Relaxed structures: Mg3Ir2PtIn3

One point defect at a time was put into Mg3Ir2PtIn3: Mg vacancy; Pt-on-Ir antisite; N interstitial. The perfect cell has 27 atoms. Its lattice was held, and the atoms relaxed.

Mg3Ir2PtIn3 (P-62m), relaxed in PBEsol:
{"group": "P-62m", "cell": {"a": 7.6, "c": 3.137}, "sites": [["In", "3g", 0, 0.3815, 0.5], ["Ir", "2c", "1/3", "2/3", 0], ["Mg", "3f", 0, 0.7195, 0], ["Pt", "1b", 0, 0, 0.5]]}

A neutral Mg vacancy in Mg3Ir2PtIn3 (P-62m), 27-atom cell, relaxed in r2SCAN:
{"group": "Amm2", "cell": {"a": 9.546, "b": 13.164, "c": 7.6}, "sites": [["In", "2b", 0.5, 0, 0.6175], ["In", "4c", 0.159, 0, 0.591], ["In", "4e", 0.5, 0.1941, 0.1914], ["In", "8f", 0.1627, 0.187, 0.1974], ["Ir", "4d", 0, 0.1715, 0.5101], ["Ir", "8f", 0.3293, 0.1657, 0.4993], ["Mg", "4c", 0.3351, 0, 0.2729], ["Mg", "4d", 0, 0.1412, 0.8591], ["Mg", "8f", 0.3278, 0.1351, 0.8624], ["Pt", "2b", 0.5, 0, 0.9978], ["Pt", "4c", 0.1521, 0, 0.0095]]}

A neutral Mg vacancy in Mg3Ir2PtIn3 (P-62m), 27-atom cell, relaxed in PBEsol:
{"group": "Amm2", "cell": {"a": 9.411, "b": 13.163, "c": 7.6}, "sites": [["In", "2b", 0.5, 0, 0.3816], ["In", "4c", 0.1594, 0, 0.4055], ["In", "4e", 0.5, 0.1932, 0.8086], ["In", "8f", 0.1625, 0.1862, 0.8037], ["Ir", "4d", 0, 0.1713, 0.4913], ["Ir", "8f", 0.3297, 0.166, 0.5003], ["Mg", "4c", 0.3336, 0, 0.724], ["Mg", "4d", 0, 0.1421, 0.1424], ["Mg", "8f", 0.3283, 0.1366, 0.1388], ["Pt", "2b", 0.5, 0, 0.0009], ["Pt", "4c", 0.1527, 0, 0.9915]]}

A neutral Pt-on-Ir antisite in Mg3Ir2PtIn3 (P-62m), 27-atom cell, relaxed in r2SCAN:
{"group": "P-6", "cell": {"a": 7.6, "c": 9.546}, "sites": [["In", "3k", 0.3825, 0.0029, 0.5], ["In", "6l", 0.006, 0.3834, 0.1685], ["Ir", "1c", "1/3", "2/3", 0], ["Ir", "2h", "1/3", "2/3", 0.3373], ["Ir", "2i", "2/3", "1/3", 0.3296], ["Mg", "3j", 0.0002, 0.7213, 0], ["Mg", "6l", 0.2795, 0.2781, 0.3339], ["Pt", "1b", 0, 0, 0.5], ["Pt", "1e", "2/3", "1/3", 0], ["Pt", "2g", 0, 0, 0.1661]]}

A neutral Pt-on-Ir antisite in Mg3Ir2PtIn3 (P-62m), 27-atom cell, relaxed in PBEsol:
{"group": "P-6", "cell": {"a": 7.6, "c": 9.411}, "sites": [["In", "3k", 0.3817, 0.0033, 0.5], ["In", "6l", 0.006, 0.3822, 0.1683], ["Ir", "1c", "1/3", "2/3", 0], ["Ir", "2h", "1/3", "2/3", 0.3375], ["Ir", "2i", "2/3", "1/3", 0.3292], ["Mg", "3j", 0.2811, 0.281, 0], ["Mg", "6l", 0.2813, 0.2802, 0.3338], ["Pt", "1b", 0, 0, 0.5], ["Pt", "1e", "2/3", "1/3", 0], ["Pt", "2g", 0, 0, 0.166]]}

A neutral N interstitial in Mg3Ir2PtIn3 (P-62m), 27-atom cell, relaxed in r2SCAN:
28
Lattice="7.6001 0 0 -3.8001 6.5819 0 0 0 9.5459" pbc="T T T"
Mg 1.04 1.863 0.093
In 5.947 2.304 1.591
N 0.345 3.358 1.591
In 2.554 4.026 1.591
Pt 3.805 6.494 1.591
In -0.893 6.575 1.591
Mg 1.04 1.863 3.089
Mg 1.679 6.512 3.222
Ir 3.796 2.184 3.262
Mg -2.695 4.751 3.251
Ir -0.022 4.412 3.358
Pt 0.012 0.032 4.77
In 2.894 0.043 4.804
In 6.158 2.492 4.801
In 2.378 4.063 4.804
Mg 1.071 1.864 6.364
Ir 3.827 2.208 6.364
Ir 0.013 4.392 6.364
Mg -2.715 4.773 6.364
Mg 1.685 6.563 6.364
In 2.894 0.043 7.924
In 6.158 2.492 7.927
In 2.378 4.063 7.924
Pt 0.012 0.032 7.958
Ir -0.022 4.412 9.37
Ir 3.796 2.184 9.465
Mg -2.695 4.751 9.477
Mg 1.679 6.512 9.506

A neutral N interstitial in Mg3Ir2PtIn3 (P-62m), 27-atom cell, relaxed in PBEsol:
28
Lattice="7.5997 0 0 -3.7998 6.5815 0 0 0 9.4114" pbc="T T T"
Mg 1.049 1.876 0.079
In 2.9 0.006 1.569
In 5.957 2.299 1.569
N 0.351 3.389 1.569
In 2.569 4.035 1.569
Pt 3.807 6.51 1.569
Mg 1.049 1.876 3.058
Ir 3.796 2.178 3.22
Mg -2.689 4.736 3.199
Mg 1.666 6.512 3.175
Ir -0.028 4.417 3.312
Pt 0.011 0.025 4.707
In 2.88 0.04 4.738
In 6.161 2.478 4.732
In 2.385 4.071 4.734
Mg 1.079 1.875 6.274
Ir 3.823 2.204 6.274
Ir 0.014 4.381 6.274
Mg -2.705 4.748 6.274
Mg 1.664 6.56 6.274
Pt 0.011 0.025 7.841
In 2.88 0.04 7.811
In 6.161 2.478 7.817
In 2.385 4.071 7.814
Ir -0.028 4.417 9.237
Ir 3.796 2.178 9.329
Mg -2.689 4.736 9.35
Mg 1.666 6.512 9.374
